Crystal record: TlRhS2 (R3m)

This crystal was modelled from CsIrS2 (R3m) by replacing Ir by Rh, then replacing Cs by Tl.

How was it computed?
Structure relaxed by r2SCAN in our DFT code. Relaxed separately: the hybrid HSE06 (our DFT code), PBEsol (our DFT code) and the hybrid HSEsol+SOC (our DFT code).

Computing times, on virtual CPUs of a shared AMD EPYC server
Method | k-points | One run
r2SCAN (our DFT code) | 9×9×9 | 47 s on 1 CPU
r2SCAN (VASP) | 9×9×9 | not given
PBEsol (our DFT code) | 9×9×9 | 26 s on 1 CPU
r2SCAN+rVV10 (VASP) | 9×9×9 | not given
HSE06 (our DFT code) | 4×4×4 | 33 s on 1 CPU
HSEsol+SOC (our DFT code) | 4×4×4 | 2 min on 2 CPUs
PBEsol+DMFT (w2dynamics) | 12×12×12 | not given
One run is the wall time to compute the 4-atom cell from scratch, at fixed geometry with those k-points, plus any analysis of its bands, orbitals and charges, which differs between methods. Semilocal runs correct the energies, forces and stresses of HSE06 (our DFT code) and HSEsol+SOC (our DFT code) for a coarse k-mesh, and a single run's time leaves them out. DMFT's k-points and times are for primitive cells, which can have fewer atoms, and one run covers its bands and all the iterations of its loop.

The formation energy's elemental references include the S8 molecule. HSEsol is HSE06's screened hybrid on PBEsol in place of PBE. The HSE06 k-mesh is coarse, which can put its gap about 0.1 eV off.

Where are the atoms?
The crystal is trigonal (R3m). Its primitive cell in extended XYZ format, in Å:
4
Lattice="-1.8125 3.1393 0 1.8125 3.1393 0 -1.8125 -1.0464 -7.1795" pbc="T T T"
S -1.812 1.046 -4.816
S 0 2.093 -2.459
Tl -1.812 3.139 -0.087
Rh -1.812 3.139 -3.643

What is known of its stability?
At 0 K, PBEsol finds no imaginary vibration at the zone centre.

What does the calculation predict?
Property | Method and value
Band gap (eV) | r2SCAN gives 0.07, HSE06 gives 0.43, PBEsol gives 0.00, HSEsol+SOC gives 0.00
Formation energy (eV/atom) | r2SCAN gives −0.556, HSE06 gives −0.579, PBEsol gives −0.470
Volume per atom (Å³) | r2SCAN gives 20.43, HSE06 gives 20.34, PBEsol gives 19.68, HSEsol+SOC gives 19.58
Bulk modulus (GPa) | r2SCAN gives 72, PBEsol gives 70
Harmonic-mean electron mass (m_e) | HSE06 gives 0.403
Harmonic-mean hole mass (m_e) | HSE06 gives 0.81
Shear modulus (GPa) | r2SCAN gives 28, PBEsol gives 25
Debye temperature from elasticity (K) | r2SCAN gives 236, PBEsol gives 221
Highest TO phonon at Γ (cm⁻¹) | PBEsol gives 309

Dynamical mean-field theory (PBEsol+DMFT in w2dynamics; U = 4.5 eV and J = 0.67 eV on Rh d; a static U of 3 eV on S p) describes the paramagnet at 600 K. Such results depend on U and J, and a gap is typically 0.6 eV off. The paramagnet is an insulator, whose states are 30% Rh d just below the gap and 25% just above. It has a gap of about 0.3 eV and no large unscreened d moment.